Crystal record: IrPtAl4 (C2/m)

IrPtAl4 was derived from IrRhAl4 (C2/m) by replacing Rh by Pt.

How was it computed?
The geometry is from r2SCAN (our DFT code, 500 eV cutoff) under symmetry constraints. Values from the hybrid HSE06 (our DFT code) follow a separate relaxation.

Computing times, on virtual CPUs of a shared AMD EPYC server
Method | k-points | One run
r2SCAN (our DFT code) | 11×11×7 | 70 s on 1 CPU
MS0 (VASP) | 11×11×7 | not given
r2SCAN+SOC (our DFT code) | 11×11×7 | 76 s on 8 CPUs
HISS (our DFT code) | 9×9×6 | 42 s on 4 CPUs
HSE06 (our DFT code) | 9×9×6 | 43 s on 4 CPUs
One run is the wall time to compute the 6-atom cell from scratch, at fixed geometry with those k-points, plus any analysis of its bands, orbitals and charges, which differs between methods.

The plasma energy is the unscreened one, from the bands' slopes on the Fermi surface, which was sampled on a fine grid of its own, and not on the k-mesh. It is not the plasmon's energy, which is shifted by transitions between bands. Among metals that have been measured, Drude fits to optical data mostly come within 10% of such values for simple and noble metals. They are up to about 40% lower for transition metals and their compounds, and lower still for strongly correlated ones. The mean over directions is a root mean square. Spin-orbit coupling can matter with Ir and Pt: in tests on metals with 5d elements, it lowered the plasma energy by 5% typically and 17% at most. The resistivity is only the part that phonons cause in a perfect, ordered crystal, by the Boltzmann equation with harmonic phonons and no thermal expansion. In tests, half of 74 compounds measured 1.1 to 2 times r2SCAN's value, or 1.2 to 2.1 times PBEsol's, in part from their defects. A quarter measured more, carbides often several times as much, and a few about a third less than was computed. Spin-orbit coupling is left out, and can matter with Ir or Pt: in tests with Ta, W, Re, Ir and Pt, leaving it out put the resistivity 4 to 36% low. The mean over directions is the inverse of the mean conductivity, and is near a polycrystal's value. HSE06 tends to make a metal's bands too wide and its moments too large, so a GGA is often nearer to measurement.

Where are the atoms?
The crystal is monoclinic (C2/m). Its primitive cell in extended XYZ format, in Å:
6
Lattice="4.2383 -1.8487 -0.0186 4.2383 1.8487 -0.0186 -1.9913 0 5.4901" pbc="T T T"
Al 1.524 0 3.631
Al 4.962 0 1.822
Al 2.52 0 0.94
Al 3.965 0 4.512
Pt 0 0 0
Ir -0.996 0 2.745

What is known of its stability?
At 0 K, r2SCAN finds no imaginary vibration in a supercell of 192 atoms, though the machine-learned potential MACE-MPA-0 finds a vibration that is very soft or unstable.

What does the calculation predict?
Formation energy (eV/atom): r2SCAN gives −0.780, HSE06 gives −0.867
Volume per atom (Å³): r2SCAN gives 14.32, HSE06 gives 14.24
Resistivity from phonons at 300 K (mean over directions), in μΩ cm: r2SCAN gives 40.3
Drude plasma energy (mean over directions), in eV: r2SCAN gives 4.25

It has no band gap in r2SCAN. It has none in HISS or HSE06 either.